VNi (Cmmm)

This crystal was derived from VRh (Cmmm) by replacing Rh by Ni.

PBEsol: plane-wave DFT (our DFT code), gave the structure
HSE06: hybrid DFT (our DFT code), relaxed for itself
SevenNet-l3i5: machine-learned potential, relaxed for itself
HISS: hybrid DFT (our DFT code), relaxed for itself

Computing times, on virtual CPUs of a shared AMD EPYC server
Method | k-points | One run
PBEsol (our DFT code) | 9×9×14 | 25 s on 1 CPU
r2SCAN (our DFT code) | 9×9×14 | 21 s on 1 CPU
HSE06 (our DFT code) | 7×7×11 | 47 s on 2 CPUs
HISS (our DFT code) | 7×7×11 | 48 s on 2 CPUs
RPA@r2SCAN (VASP) | n/a | not given
SevenNet-l3i5 | n/a | under 1 s on 1 CPU
One run is the wall time to compute the 4-atom cell from scratch, at fixed geometry with those k-points, plus any analysis of its bands, orbitals and charges, which differs between methods. The RPA's time for a cell covers about twenty starts of its program, on the primitive cell and several k-meshes, which count as one run.

A machine-learned potential finds that this structure, once disturbed, distorts and gains at least 53 meV per atom. The properties listed below are for a state with no moment on Ni. The Fermi velocity is from interpolated bands, which at times puts it 10 to 20% too low. HSE06 tends to make a metal's bands too wide and its moments too large, so a GGA is often nearer to measurement. HISS tends to make a metal's bands too wide and its moments too large, so a GGA is often nearer to measurement. HISS is a doubly range-separated hybrid on PBE, with exact exchange only at middle range. The density of states is a broadened average over interpolated bands, and can be 20% or more from the value at the Fermi level itself.

data_VNi
_symmetry_space_group_name_H-M 'Cmmm'
_symmetry_Int_Tables_number 65
_cell_length_a 5.964
_cell_length_b 6.262
_cell_length_c 2.481
_cell_angle_alpha 90
_cell_angle_beta 90
_cell_angle_gamma 90
loop_
_atom_site_label
_atom_site_fract_x
_atom_site_fract_y
_atom_site_fract_z
V1 0 0.2085 0
Ni1 0.2978 0 0.5

Property | PBEsol | HSE06 | SevenNet-l3i5 | HISS
Formation energy (eV/atom) | −0.138 | −0.025 | −0.136 | n/a
Volume per atom (Å³) | 11.58 | 11.67 | 11.93 | 11.58
Density of states at E_F (states/eV per atom) | 1.24 | 0.65 | n/a | 0.48
Highest phonon at Γ (cm⁻¹) | 308 | 310 | 304 | 332
Mean Fermi velocity (10⁵ m/s) | 2.3 | 3.4 | n/a | 4.3

It has no band gap in PBEsol, and the states at the Fermi level are mainly V d and Ni d. It has none in HSE06 or HISS either. VdW-DF2 in the program VASP disagrees on the volume per atom, giving 12.79 Å³.

At 0 K, PBEsol finds it unstable, with imaginary vibration at the zone centre (down to 53i cm⁻¹). The RPA's numerical error is about 5 meV per atom in a crystal with a clear gap and 15 in one without, or at times three times that, so it doesn't resolve smaller differences. Its formation energies count from magnetic elements whose own energies can be 0.1 to 0.2 eV per atom off. In RPA@r2SCAN (VASP), at the PBEsol geometry and so with some strain energy, this crystal's formation energy from the elements is −0.082 eV/atom.